Crystal record: Co3As4O14 (P-1)

The starting structure is that of Cu3P4O14 (P-1), with Cu replaced by Co, and P replaced by As.

Method
VASP relaxed the atoms and the lattice in PBE+U, with PBE PAW potentials (O, Co, As), a 520 eV cutoff, Gaussian smearing of 0.05 eV, U = 3.32 eV on Co d and 5×4×3 k-points along the computed cell's own vectors. r2SCAN was run once at that geometry, with no U, from the same starting spins. The spins are collinear and spin–orbit coupling is left out, so no moment has an orbital part. An atom's moment is the part within a sphere round it, so the atoms' moments needn't add up to the cell's. In a test, such moments on V to Ni lay typically 0.2 to 0.4 μB from measured ordered moments. In a test, a search of spin orders like the one below ended with antiparallel spins for three in four known antiferromagnets, and with parallel ones for seven in eight ferromagnets.

Computing times, on virtual CPUs of a shared Intel Xeon server
Method | k-points | Work | Runs | Total CPU time
PBE+U (VASP) | 5×4×3 | 1 cell of 21 atoms, relaxed | 28 | 29 h
r2SCAN (VASP) | 5×4×3 | 1 cell of 21 atoms, fixed geometry | 1 | 78 min
A total includes any relaxation, mostly from another method's geometry, and further runs for band edges, spin states, other properties or references, whose cells and meshes can differ.

The atoms moved far, or the cell changed much in shape, as it relaxed. So its bonds may not be those of the starting structure. The PBE+U formation energy is against the pure elements, each relaxed by the same method but with no U on Co. It includes the fitted corrections of Wang et al. (2021) that the Materials Project uses: −0.687 eV for each O and −1.638 eV for each Co. In a test on known compounds, such values lay typically 0.05 eV per atom from measured enthalpies, and over 0.18 in one case of ten. It doesn't show whether the crystal is stable against other compounds.

Results
Net spin moment of the 21-atom cell: PBE+U gives 3.00 μB, r2SCAN gives 3.18 μB
Formation energy: PBE+U gives −1.513 eV/atom
Volume: PBE+U gives 12.67 Å³ per atom

In PBE+U the state given has antiparallel spins that don't cancel, and a gap at the computed k-points. Its spins started with sizes of 4 μB on Co. The crystal was first relaxed from a start with parallel spins, and two other patterns of signs were then tried at that geometry. The lower lay 24 meV per atom of Co below the first state, so it was relaxed in its turn and is the one given. The first had parallel spins, with a net moment of 11.00 μB for this cell. An order that wasn't tried may lie lower. The relaxation kept the symmetry of the atoms and their starting spins. Any distortions of under 0.02 Å were then averaged out.

Structure
The crystal is triclinic (P-1). Its 21-atom cell in JSON:
{"lattice_angstrom": [[4.9939, 0.204, -0.5097], [2.5087, 7.3152, 0.1058], [1.4671, 3.3489, 7.4026]], "species": ["O", "O", "O", "O", "O", "O", "O", "O", "O", "O", "O", "O", "O", "O", "Co", "Co", "Co", "As", "As", "As", "As"], "fractional": [[0.2446, 0.3219, 0.5226], [0.7554, 0.6781, 0.4774], [0.2147, 0.0299, 0.3991], [0.7853, 0.9701, 0.6009], [0.7308, 0.3843, 0.3541], [0.2692, 0.6157, 0.6459], [0.2847, 0.4106, 0.1507], [0.7153, 0.5894, 0.8493], [0.224, 0.1599, 0.014], [0.776, 0.8401, 0.986], [0.7828, 0.273, 0.7458], [0.2172, 0.727, 0.2542], [0.7381, 0.0481, 0.2149], [0.2619, 0.9519, 0.7851], [0.9963, 0.1745, 0.5576], [0.0037, 0.8255, 0.4424], [0.0, 0.0, 0.0], [0.3671, 0.4639, 0.3246], [0.6329, 0.5361, 0.6754], [0.3683, 0.1443, 0.1962], [0.6317, 0.8557, 0.8038]]}

Spin moments in μB, in the same order of atoms:
PBE+U: 0.16 −0.14 0.01 −0.01 0.16 −0.16 0.00 0.01 0.03 0.03 0.08 −0.04 −0.06 0.10 3.09 −3.09 2.74 0.02 −0.01 0.00 0.01
r2SCAN: 0.17 −0.15 0.02 −0.01 0.18 −0.16 0.00 0.01 0.06 0.06 0.09 −0.03 −0.04 0.11 3.03 −3.02 2.79 0.01 0.00 0.00 0.01